Relaxed structures: HfZrSi2O8

Biaxial strain was applied to HfZrSi2O8 in the (001) plane. Positive strain is tensile. The atoms and the rest of the lattice relaxed, so that the only stress is the imposed one.

HfZrSi2O8 (I-4m2), -0.8% biaxial strain in the (001) plane, relaxed in PBE:
{"group": "I-4m2", "cell": {"a": 6.608, "c": 6.051}, "sites": [["Hf", "2d", 0, 0.5, 0.75], ["O", "8i", 0, 0.1852, 0.6795], ["O", "8i", 0, 0.3158, 0.0694], ["Si", "2b", 0, 0, 0.5], ["Si", "2c", 0, 0.5, 0.25], ["Zr", "2a", 0, 0, 0]]}

HfZrSi2O8 (I-4m2), +0.8% biaxial strain in the (001) plane, relaxed in PBE:
{"group": "I-4m2", "cell": {"a": 6.715, "c": 5.989}, "sites": [["Hf", "2d", 0, 0.5, 0.75], ["O", "8i", 0, 0.1837, 0.6807], ["O", "8i", 0, 0.3173, 0.0681], ["Si", "2b", 0, 0, 0.5], ["Si", "2c", 0, 0.5, 0.25], ["Zr", "2a", 0, 0, 0]]}

HfZrSi2O8 (I-4m2), +1.6% biaxial strain in the (001) plane, relaxed in PBE:
{"group": "I-4m2", "cell": {"a": 6.768, "c": 5.962}, "sites": [["Hf", "2d", 0, 0.5, 0.75], ["O", "8i", 0, 0.1829, 0.6814], ["O", "8i", 0, 0.3181, 0.0674], ["Si", "2b", 0, 0, 0.5], ["Si", "2c", 0, 0.5, 0.25], ["Zr", "2a", 0, 0, 0]]}

HfZrSi2O8 (I-4m2), +1.6% biaxial strain in the (001) plane, other dimensions held, relaxed in PBE:
{"group": "I-4m2", "cell": {"a": 6.768, "c": 6.019}, "sites": [["Hf", "2d", 0, 0.5, 0.75], ["O", "8i", 0, 0.1827, 0.6812], ["O", "8i", 0, 0.3183, 0.0676], ["Si", "2b", 0, 0, 0.5], ["Si", "2c", 0, 0.5, 0.25], ["Zr", "2a", 0, 0, 0]]}
